Relaxed structures: Ba4SrCa2

The amount of Ta in Ba4SrCa2 was varied, by putting it in place of one Ca atom in cells of 28 and 14 atoms. In each cell the atoms and the lattice relaxed.

Ba4SrCa2 (R-3m), relaxed in PBEsol:
{"group": "R-3m", "cell": {"a": 6.611, "c": 28.355}, "sites": [["Ba", "6c", 0, 0, 0.2832], ["Ba", "6c", 0, 0, 0.4312], ["Ca", "6c", 0, 0, 0.144], ["Sr", "3a", 0, 0, 0]]}

Ba4SrCa2 (R-3m), relaxed in HSE06:
{"group": "R-3m", "cell": {"a": 6.888, "c": 29.435}, "sites": [["Ba", "6c", 0, 0, 0.2823], ["Ba", "6c", 0, 0, 0.4314], ["Ca", "6c", 0, 0, 0.1436], ["Sr", "3a", 0, 0, 0]]}

Ba4SrCa2 (R-3m), relaxed in HSE12s:
{"group": "R-3m", "cell": {"a": 6.899, "c": 29.505}, "sites": [["Ba", "6c", 0, 0, 0.2824], ["Ba", "6c", 0, 0, 0.4313], ["Ca", "6c", 0, 0, 0.1436], ["Sr", "3a", 0, 0, 0]]}

Ta substituting for Ca in Ba4SrCa2 (R-3m), 12.5% Ta, relaxed in r2SCAN:
{"group": "R3m", "cell": {"a": 13.357, "c": 28.938}, "sites": [["Ba", "3a", 0, 0, 0.2567], ["Ba", "3a", 0, 0, 0.4286], ["Ba", "3a", 0, 0, 0.5641], ["Ba", "3a", 0, 0, 0.7221], ["Ba", "9b", 0.0077, 0.5039, 0.2822], ["Ba", "9b", 0.0106, 0.5053, 0.5714], ["Ba", "9b", 0.1677, 0.3355, 0.0521], ["Ba", "9b", 0.1924, 0.3848, 0.7723], ["Ca", "3a", 0, 0, 0.8614], ["Ca", "9b", 0.0192, 0.5096, 0.8543], ["Ca", "9b", 0.1688, 0.3376, 0.4762], ["Sr", "3a", 0, 0, 0.007], ["Sr", "9b", 0.0074, 0.5037, 0.9982], ["Ta", "3a", 0, 0, 0.1399]]}

Ta substituting for Ca in Ba4SrCa2 (R-3m), 12.5% Ta, relaxed in PBEsol:
{"group": "R3m", "cell": {"a": 12.962, "c": 28.073}, "sites": [["Ba", "3a", 0, 0, 0.2565], ["Ba", "3a", 0, 0, 0.4259], ["Ba", "3a", 0, 0, 0.5634], ["Ba", "3a", 0, 0, 0.7191], ["Ba", "9b", 0.0062, 0.5031, 0.7188], ["Ba", "9b", 0.0097, 0.5049, 0.2848], ["Ba", "9b", 0.0144, 0.5072, 0.5731], ["Ba", "9b", 0.189, 0.3781, 0.7729], ["Ca", "3a", 0, 0, 0.8592], ["Ca", "9b", 0.0239, 0.512, 0.8536], ["Ca", "9b", 0.1685, 0.3371, 0.4772], ["Sr", "3a", 0, 0, 0.005], ["Sr", "9b", 0.012, 0.506, 0.9985], ["Ta", "3a", 0, 0, 0.1343]]}

Ta substituting for Ca in Ba4SrCa2 (R-3m), 12.5% Ta, relaxed in HSE06:
{"group": "R3m", "cell": {"a": 13.517, "c": 29.136}, "sites": [["Ba", "3a", 0, 0, 0.2542], ["Ba", "3a", 0, 0, 0.4262], ["Ba", "3a", 0, 0, 0.5639], ["Ba", "3a", 0, 0, 0.7216], ["Ba", "9b", 0.0004, 0.5002, 0.7184], ["Ba", "9b", 0.0064, 0.5032, 0.2839], ["Ba", "9b", 0.0107, 0.5053, 0.5713], ["Ba", "9b", 0.1934, 0.3869, 0.7729], ["Ca", "3a", 0, 0, 0.8623], ["Ca", "9b", 0.0208, 0.5104, 0.8539], ["Ca", "9b", 0.1685, 0.3371, 0.4766], ["Sr", "3a", 0, 0, 0.008], ["Sr", "9b", 0.0096, 0.5048, 0.9977], ["Ta", "3a", 0, 0, 0.1394]]}

Ta substituting for Ca in Ba4SrCa2 (R-3m), 12.5% Ta, relaxed in HSE12s:
{"group": "R3m", "cell": {"a": 13.543, "c": 29.194}, "sites": [["Ba", "3a", 0, 0, 0.2553], ["Ba", "3a", 0, 0, 0.4256], ["Ba", "3a", 0, 0, 0.5639], ["Ba", "3a", 0, 0, 0.7215], ["Ba", "9b", 0.0014, 0.5007, 0.7185], ["Ba", "9b", 0.0058, 0.5029, 0.2841], ["Ba", "9b", 0.0095, 0.5047, 0.5714], ["Ba", "9b", 0.1918, 0.3836, 0.7726], ["Ca", "3a", 0, 0, 0.8621], ["Ca", "9b", 0.0212, 0.5106, 0.8538], ["Ca", "9b", 0.1684, 0.3367, 0.4765], ["Sr", "3a", 0, 0, 0.0083], ["Sr", "9b", 0.0095, 0.5047, 0.9978], ["Ta", "3a", 0, 0, 0.139]]}

Ta substituting for Ca in Ba4SrCa2 (R-3m), 25% Ta, relaxed in r2SCAN:
14
Lattice="3.2603 5.6469 0 -6.5205 0 0 -3.2603 -1.8823 18.9409" pbc="T T T"
Sr -6.521 0 0.458
Ba -3.26 1.882 1.668
Ba 0 3.765 3.066
Ta -6.521 0 4.146
Ca -3.26 1.882 5.208
Ba 0 3.765 6.552
Ba -6.521 0 7.323
Sr -3.26 1.882 9.381
Ba 0 3.765 10.908
Ba -6.521 0 12.157
Ca -3.26 1.882 13.55
Ca 0 3.765 14.942
Ba -6.521 0 16.216
Ba -3.26 1.882 17.541

Ta substituting for Ca in Ba4SrCa2 (R-3m), 25% Ta, relaxed in PBEsol:
14
Lattice="3.1621 5.4769 0 -6.3242 0 0 -3.1621 -1.8256 18.3736" pbc="T T T"
Sr -6.324 0 0.415
Ba -3.162 1.826 1.594
Ba 0 3.651 2.965
Ta -6.324 0 4.011
Ca -3.162 1.826 5.062
Ba 0 3.651 6.345
Ba -6.324 0 7.203
Sr -3.162 1.826 9.105
Ba 0 3.651 10.522
Ba -6.324 0 11.771
Ca -3.162 1.826 13.148
Ca 0 3.651 14.488
Ba -6.324 0 15.75
Ba -3.162 1.826 17.047

Ta substituting for Ca in Ba4SrCa2 (R-3m), 25% Ta, relaxed in HSE06:
14
Lattice="3.3051 5.7246 0 -6.6102 0 0 -3.3051 -1.9082 19.0346" pbc="T T T"
Sr -6.61 0 0.509
Ba -3.305 1.908 1.638
Ba 0 3.816 3.077
Ta -6.61 0 4.166
Ca -3.305 1.908 5.231
Ba 0 3.816 6.629
Ba -6.61 0 7.355
Sr -3.305 1.908 9.42
Ba 0 3.816 10.977
Ba -6.61 0 12.173
Ca -3.305 1.908 13.61
Ca 0 3.816 15.026
Ba -6.61 0 16.257
Ba -3.305 1.908 17.656

Ta substituting for Ca in Ba4SrCa2 (R-3m), 25% Ta, relaxed in HSE12s:
14
Lattice="3.3146 5.7411 0 -6.6293 0 0 -3.3146 -1.9137 19.0793" pbc="T T T"
Sr -6.629 0 0.509
Ba -3.315 1.914 1.652
Ba 0 3.827 3.063
Ta -6.629 0 4.162
Ca -3.315 1.914 5.259
Ba 0 3.827 6.63
Ba -6.629 0 7.398
Sr -3.315 1.914 9.443
Ba 0 3.827 10.986
Ba -6.629 0 12.207
Ca -3.315 1.914 13.643
Ca 0 3.827 15.055
Ba -6.629 0 16.307
Ba -3.315 1.914 17.7
